Ta2Ga2O2BrCl7 (P1)

This crystal was modelled from TaGaOCl4 (C2) by replacing 12.5% of the Cl by Br in an ordered pattern.

Method
rev-vdW-DF2: plane-wave DFT (VASP), gave the structure
HSE06: hybrid DFT (VASP), at the rev-vdW-DF2 geometry
r2SCAN+rVV10: meta-GGA DFT (VASP), at the rev-vdW-DF2 geometry
M05: hybrid DFT (VASP), at the rev-vdW-DF2 geometry

Computing times, on virtual CPUs of a shared Intel Xeon server
Method | k-points | One run
rev-vdW-DF2 (VASP) | 4×4×4 | 3.1 min on 12 CPUs
r2SCAN+rVV10 (VASP) | 4×4×4 | 4.5 min on 8 CPUs
M05 (VASP) | 2×2×2 | 7.3 min on 12 CPUs
HSE06 (VASP) | 2×2×2 | 5.6 min on 12 CPUs
One run is the wall time to compute the 14-atom cell from scratch, at fixed geometry with those k-points, plus any analysis of its bands, orbitals and charges, which differs between methods.

The formation energy's elemental references include the Br2 molecule. M05 is a global hybrid meta-GGA of the Minnesota family, with many parameters that were fitted to molecules. M05 typically makes a semiconductor's gap 0.8 eV too wide.

Structure
The crystal is triclinic (P1). Its primitive cell in extended XYZ format, in Å:
14
Lattice="-6.2289 1.9365 0.1701 -0.0006 7.7449 -0.009 1.9416 -3.8648 -6.8497" pbc="T T T"
O 0.957 4.253 -3.444
O 0.943 0.375 -3.456
Br -3.084 0.396 -4.534
Cl -3.205 4.261 -4.494
Cl -1.148 6.196 -2.229
Cl -1.093 2.339 -2.204
Cl -4.12 8.154 -1.184
Cl -4.065 4.267 -1.203
Cl -0.202 -1.56 -5.541
Cl -0.196 2.355 -5.538
Ga -4.225 -1.604 -6.572
Ga -4.233 2.254 -6.606
Ta 0.884 -1.602 -3.404
Ta 0.943 2.271 -3.428

Ga has 1 Br at 3.01 to 3.07 and 7 Cl at 2.99 to 3.29 Å.

Properties
Property | Method and value
Band gap (eV) | rev-vdW-DF2 gives 1.72, HSE06 gives 2.52, r2SCAN+rVV10 gives 1.96, M05 gives 3.68
Formation energy (eV/atom) | rev-vdW-DF2 gives −1.627
Volume per atom (Å³) | rev-vdW-DF2 gives 23.43
Harmonic-mean hole mass (m_e) | rev-vdW-DF2 gives 0.78, r2SCAN+rVV10 gives 0.78

In rev-vdW-DF2 the gap is direct in this ordered cell; the valence edge is mainly Cl p, Ga s and Br p; the conduction edge is mainly Ta d.